Relaxed structures: Ca2GeO4

Biaxial strain was applied to Ca2GeO4 in the (001) plane. Positive strain is tensile. The atoms and the rest of the lattice relaxed, so that the only stress is the imposed one.

Ca2GeO4 (I4/mmm), unstable to distortion according to a learned potential, relaxed in LDA (VASP):
{"group": "I4/mmm", "cell": {"a": 3.719, "c": 11.534}, "sites": [["Ca", "4e", 0, 0, 0.3544], ["Ge", "2a", 0, 0, 0], ["O", "4c", 0, 0.5, 0], ["O", "4e", 0, 0, 0.1639]]}

Ca2GeO4 (I4/mmm), unstable to distortion according to a learned potential, relaxed in revTPSS (VASP):
{"group": "I4/mmm", "cell": {"a": 3.75, "c": 11.772}, "sites": [["Ca", "4e", 0, 0, 0.3547], ["Ge", "2a", 0, 0, 0], ["O", "4c", 0, 0.5, 0], ["O", "4e", 0, 0, 0.1614]]}

Ca2GeO4 (I4/mmm), -1.5% biaxial strain in the (001) plane, relaxed in HSE06 (VASP):
{"group": "I4/mmm", "cell": {"a": 3.678, "c": 11.847}, "sites": [["Ca", "4e", 0, 0, 0.3533], ["Ge", "2a", 0, 0, 0], ["O", "4c", 0, 0.5, 0], ["O", "4e", 0, 0, 0.1608]]}

Ca2GeO4 (I4/mmm), -1.5% biaxial strain in the (001) plane, relaxed in PBEsol (Quantum ESPRESSO):
{"group": "I4/mmm", "cell": {"a": 3.684, "c": 11.763}, "sites": [["Ca", "4e", 0, 0, 0.3533], ["Ge", "2a", 0, 0, 0], ["O", "4c", 0, 0.5, 0], ["O", "4e", 0, 0, 0.1624]]}

Ca2GeO4 (I4/mmm), -1.5% biaxial strain in the (001) plane, relaxed in r2SCAN (VASP):
{"group": "I4/mmm", "cell": {"a": 3.68, "c": 11.876}, "sites": [["Ca", "4e", 0, 0, 0.3533], ["Ge", "2a", 0, 0, 0], ["O", "4c", 0, 0.5, 0], ["O", "4e", 0, 0, 0.1611]]}

Ca2GeO4 (I4/mmm), -1.5% biaxial strain in the (001) plane, relaxed in LDA (VASP):
{"group": "I4/mmm", "cell": {"a": 3.664, "c": 11.652}, "sites": [["Ca", "4e", 0, 0, 0.3532], ["Ge", "2a", 0, 0, 0], ["O", "4c", 0, 0.5, 0], ["O", "4e", 0, 0, 0.1638]]}

Ca2GeO4 (I4/mmm), -1.5% biaxial strain in the (001) plane, relaxed in revTPSS (VASP):
{"group": "I4/mmm", "cell": {"a": 3.694, "c": 11.892}, "sites": [["Ca", "4e", 0, 0, 0.3537], ["Ge", "2a", 0, 0, 0], ["O", "4c", 0, 0.5, 0], ["O", "4e", 0, 0, 0.1614]]}

Ca2GeO4 (I4/mmm), -0.75% biaxial strain in the (001) plane, relaxed in HSE06 (VASP):
{"group": "I4/mmm", "cell": {"a": 3.706, "c": 11.782}, "sites": [["Ca", "4e", 0, 0, 0.3538], ["Ge", "2a", 0, 0, 0], ["O", "4c", 0, 0.5, 0], ["O", "4e", 0, 0, 0.1608]]}

Ca2GeO4 (I4/mmm), -0.75% biaxial strain in the (001) plane, relaxed in PBEsol (Quantum ESPRESSO):
{"group": "I4/mmm", "cell": {"a": 3.712, "c": 11.7}, "sites": [["Ca", "4e", 0, 0, 0.3539], ["Ge", "2a", 0, 0, 0], ["O", "4c", 0, 0.5, 0], ["O", "4e", 0, 0, 0.1624]]}

Ca2GeO4 (I4/mmm), -0.75% biaxial strain in the (001) plane, relaxed in r2SCAN (VASP):
{"group": "I4/mmm", "cell": {"a": 3.708, "c": 11.813}, "sites": [["Ca", "4e", 0, 0, 0.3538], ["Ge", "2a", 0, 0, 0], ["O", "4c", 0, 0.5, 0], ["O", "4e", 0, 0, 0.1612]]}

Ca2GeO4 (I4/mmm), -0.75% biaxial strain in the (001) plane, relaxed in LDA (VASP):
{"group": "I4/mmm", "cell": {"a": 3.692, "c": 11.592}, "sites": [["Ca", "4e", 0, 0, 0.3538], ["Ge", "2a", 0, 0, 0], ["O", "4c", 0, 0.5, 0], ["O", "4e", 0, 0, 0.1638]]}

Ca2GeO4 (I4/mmm), -0.75% biaxial strain in the (001) plane, relaxed in revTPSS (VASP):
{"group": "I4/mmm", "cell": {"a": 3.722, "c": 11.831}, "sites": [["Ca", "4e", 0, 0, 0.3542], ["Ge", "2a", 0, 0, 0], ["O", "4c", 0, 0.5, 0], ["O", "4e", 0, 0, 0.1614]]}

Ca2GeO4 (I4/mmm), +0.75% biaxial strain in the (001) plane, relaxed in HSE06 (VASP):
{"group": "I4/mmm", "cell": {"a": 3.762, "c": 11.659}, "sites": [["Ca", "4e", 0, 0, 0.3548], ["Ge", "2a", 0, 0, 0], ["O", "4c", 0, 0.5, 0], ["O", "4e", 0, 0, 0.1609]]}

Ca2GeO4 (I4/mmm), +0.75% biaxial strain in the (001) plane, relaxed in PBEsol (Quantum ESPRESSO):
{"group": "I4/mmm", "cell": {"a": 3.768, "c": 11.582}, "sites": [["Ca", "4e", 0, 0, 0.3549], ["Ge", "2a", 0, 0, 0], ["O", "4c", 0, 0.5, 0], ["O", "4e", 0, 0, 0.1626]]}

Ca2GeO4 (I4/mmm), +0.75% biaxial strain in the (001) plane, relaxed in r2SCAN (VASP):
{"group": "I4/mmm", "cell": {"a": 3.764, "c": 11.693}, "sites": [["Ca", "4e", 0, 0, 0.3549], ["Ge", "2a", 0, 0, 0], ["O", "4c", 0, 0.5, 0], ["O", "4e", 0, 0, 0.1612]]}

Ca2GeO4 (I4/mmm), +0.75% biaxial strain in the (001) plane, relaxed in LDA (VASP):
{"group": "I4/mmm", "cell": {"a": 3.747, "c": 11.478}, "sites": [["Ca", "4e", 0, 0, 0.3549], ["Ge", "2a", 0, 0, 0], ["O", "4c", 0, 0.5, 0], ["O", "4e", 0, 0, 0.164]]}

Ca2GeO4 (I4/mmm), +0.75% biaxial strain in the (001) plane, relaxed in revTPSS (VASP):
{"group": "I4/mmm", "cell": {"a": 3.778, "c": 11.715}, "sites": [["Ca", "4e", 0, 0, 0.3552], ["Ge", "2a", 0, 0, 0], ["O", "4c", 0, 0.5, 0], ["O", "4e", 0, 0, 0.1614]]}

Ca2GeO4 (I4/mmm), +1.5% biaxial strain in the (001) plane, relaxed in HSE06 (VASP):
{"group": "I4/mmm", "cell": {"a": 3.79, "c": 11.6}, "sites": [["Ca", "4e", 0, 0, 0.3553], ["Ge", "2a", 0, 0, 0], ["O", "4c", 0, 0.5, 0], ["O", "4e", 0, 0, 0.1609]]}

Ca2GeO4 (I4/mmm), +1.5% biaxial strain in the (001) plane, relaxed in PBEsol (Quantum ESPRESSO):
{"group": "I4/mmm", "cell": {"a": 3.796, "c": 11.527}, "sites": [["Ca", "4e", 0, 0, 0.3555], ["Ge", "2a", 0, 0, 0], ["O", "4c", 0, 0.5, 0], ["O", "4e", 0, 0, 0.1626]]}

Ca2GeO4 (I4/mmm), +1.5% biaxial strain in the (001) plane, relaxed in r2SCAN (VASP):
{"group": "I4/mmm", "cell": {"a": 3.792, "c": 11.637}, "sites": [["Ca", "4e", 0, 0, 0.3554], ["Ge", "2a", 0, 0, 0], ["O", "4c", 0, 0.5, 0], ["O", "4e", 0, 0, 0.1613]]}

Ca2GeO4 (I4/mmm), +1.5% biaxial strain in the (001) plane, relaxed in LDA (VASP):
{"group": "I4/mmm", "cell": {"a": 3.775, "c": 11.424}, "sites": [["Ca", "4e", 0, 0, 0.3555], ["Ge", "2a", 0, 0, 0], ["O", "4c", 0, 0.5, 0], ["O", "4e", 0, 0, 0.1641]]}

Ca2GeO4 (I4/mmm), +1.5% biaxial strain in the (001) plane, relaxed in revTPSS (VASP):
{"group": "I4/mmm", "cell": {"a": 3.807, "c": 11.66}, "sites": [["Ca", "4e", 0, 0, 0.3558], ["Ge", "2a", 0, 0, 0], ["O", "4c", 0, 0.5, 0], ["O", "4e", 0, 0, 0.1615]]}

Ca2GeO4 (I4/mmm), +1.5% biaxial strain in the (001) plane, other dimensions held, relaxed in HSE06 (VASP):
{"group": "I4/mmm", "cell": {"a": 3.79, "c": 11.72}, "sites": [["Ca", "4e", 0, 0, 0.3551], ["Ge", "2a", 0, 0, 0], ["O", "4c", 0, 0.5, 0], ["O", "4e", 0, 0, 0.1603]]}

Ca2GeO4 (I4/mmm), +1.5% biaxial strain in the (001) plane, other dimensions held, relaxed in PBEsol (Quantum ESPRESSO):
{"group": "I4/mmm", "cell": {"a": 3.796, "c": 11.64}, "sites": [["Ca", "4e", 0, 0, 0.3552], ["Ge", "2a", 0, 0, 0], ["O", "4c", 0, 0.5, 0], ["O", "4e", 0, 0, 0.1621]]}

Ca2GeO4 (I4/mmm), +1.5% biaxial strain in the (001) plane, other dimensions held, relaxed in r2SCAN (VASP):
{"group": "I4/mmm", "cell": {"a": 3.792, "c": 11.752}, "sites": [["Ca", "4e", 0, 0, 0.3551], ["Ge", "2a", 0, 0, 0], ["O", "4c", 0, 0.5, 0], ["O", "4e", 0, 0, 0.1607]]}

Ca2GeO4 (I4/mmm), +1.5% biaxial strain in the (001) plane, other dimensions held, relaxed in LDA (VASP):
{"group": "I4/mmm", "cell": {"a": 3.775, "c": 11.534}, "sites": [["Ca", "4e", 0, 0, 0.3551], ["Ge", "2a", 0, 0, 0], ["O", "4c", 0, 0.5, 0], ["O", "4e", 0, 0, 0.1635]]}

Ca2GeO4 (I4/mmm), +1.5% biaxial strain in the (001) plane, other dimensions held, relaxed in revTPSS (VASP):
{"group": "I4/mmm", "cell": {"a": 3.807, "c": 11.772}, "sites": [["Ca", "4e", 0, 0, 0.3555], ["Ge", "2a", 0, 0, 0], ["O", "4c", 0, 0.5, 0], ["O", "4e", 0, 0, 0.1609]]}
